Relaxed structures: Al2Cu

In Al2Cu, one Al atom in 18 was replaced by Ga or Sn. All runs used one cell of 27 atoms, in which the atoms and the lattice relaxed.

Ga substituting for Al in Al2Cu (P-3m1), 1 in 18, relaxed in PBEsol (VASP):
{"group": "R3m", "cell": {"a": 8.55, "c": 18.407}, "sites": [["Al", "3a", 0, 0, 0.2835], ["Al", "3a", 0, 0, 0.9502], ["Al", "9b", 0.2216, 0.4433, 0.1608], ["Al", "9b", 0.222, 0.4441, 0.4942], ["Al", "9b", 0.2221, 0.111, 0.1608], ["Al", "18c", 0.0005, 0.3336, 0.9503], ["Cu", "9b", 0.1102, 0.5551, 0.3892], ["Cu", "9b", 0.1107, 0.2215, 0.0554], ["Cu", "9b", 0.1108, 0.2216, 0.389], ["Ga", "3a", 0, 0, 0.6165]]}

Sn substituting for Al in Al2Cu (P-3m1), 1 in 18, relaxed in PBE (CP2K):
{"group": "R3m", "cell": {"a": 8.765, "c": 18.625}, "sites": [["Al", "3a", 0, 0, 0.2851], ["Al", "3a", 0, 0, 0.9477], ["Al", "9b", 0.2164, 0.1082, 0.1635], ["Al", "9b", 0.2188, 0.4376, 0.1586], ["Al", "9b", 0.2216, 0.1108, 0.8261], ["Al", "18c", 0, 0.3406, 0.6159], ["Cu", "9b", 0.081, 0.5405, 0.3915], ["Cu", "9b", 0.1073, 0.2147, 0.0553], ["Cu", "9b", 0.1103, 0.5551, 0.0553], ["Sn", "3a", 0, 0, 0.6212]]}
